Relaxed structures: Cu2InAlO4

Biaxial strain was applied to Cu2InAlO4 in the (001) plane. Positive strain is tensile. Indices refer to the conventional cell of the ordered crystal (C2/m). The atoms and the rest of the lattice relaxed, so that the only stress is the imposed one.

Cu2InAlO4 (C2/m), -1% biaxial strain in the (001) plane, relaxed in PBEsol:
{"group": "C2/m", "cell": {"a": 11.379, "b": 3.023, "c": 5.456, "beta": 97.2}, "sites": [["Al", "2b", 0, 0.5, 0], ["Cu", "4i", 0.248, 0, 0.2118], ["In", "2c", 0, 0, 0.5], ["O", "4i", 0.0867, 0, 0.1647], ["O", "4i", 0.0904, 0.5, 0.7282]]}

Cu2InAlO4 (C2/m), -0.5% biaxial strain in the (001) plane, relaxed in PBEsol:
{"group": "C2/m", "cell": {"a": 11.436, "b": 3.038, "c": 5.439, "beta": 97.75}, "sites": [["Al", "2b", 0, 0.5, 0], ["Cu", "4i", 0.248, 0, 0.2117], ["In", "2c", 0, 0, 0.5], ["O", "4i", 0.0868, 0, 0.1664], ["O", "4i", 0.0904, 0.5, 0.7296]]}

Cu2InAlO4 (C2/m), +0.5% biaxial strain in the (001) plane, relaxed in PBEsol:
{"group": "C2/m", "cell": {"a": 11.551, "b": 3.069, "c": 5.405, "beta": 98.76}, "sites": [["Al", "2b", 0, 0.5, 0], ["Cu", "4i", 0.2481, 0, 0.2114], ["In", "2c", 0, 0, 0.5], ["O", "4i", 0.0872, 0, 0.1695], ["O", "4i", 0.0903, 0.5, 0.7323]]}

Cu2InAlO4 (C2/m), +1% biaxial strain in the (001) plane, relaxed in PBEsol:
{"group": "C2/m", "cell": {"a": 11.609, "b": 3.084, "c": 5.389, "beta": 99.22}, "sites": [["Al", "2b", 0, 0.5, 0], ["Cu", "4i", 0.2482, 0, 0.2113], ["In", "2c", 0, 0, 0.5], ["O", "4i", 0.0874, 0, 0.171], ["O", "4i", 0.0903, 0.5, 0.7335]]}

Cu2InAlO4 (C2/m), +1% biaxial strain in the (001) plane, other dimensions held, relaxed in PBEsol:
{"group": "C2/m", "cell": {"a": 11.609, "b": 3.084, "c": 5.423, "beta": 98.35}, "sites": [["Al", "2b", 0, 0.5, 0], ["Cu", "4i", 0.2482, 0, 0.2103], ["In", "2c", 0, 0, 0.5], ["O", "4i", 0.0872, 0, 0.1685], ["O", "4i", 0.0902, 0.5, 0.7311]]}
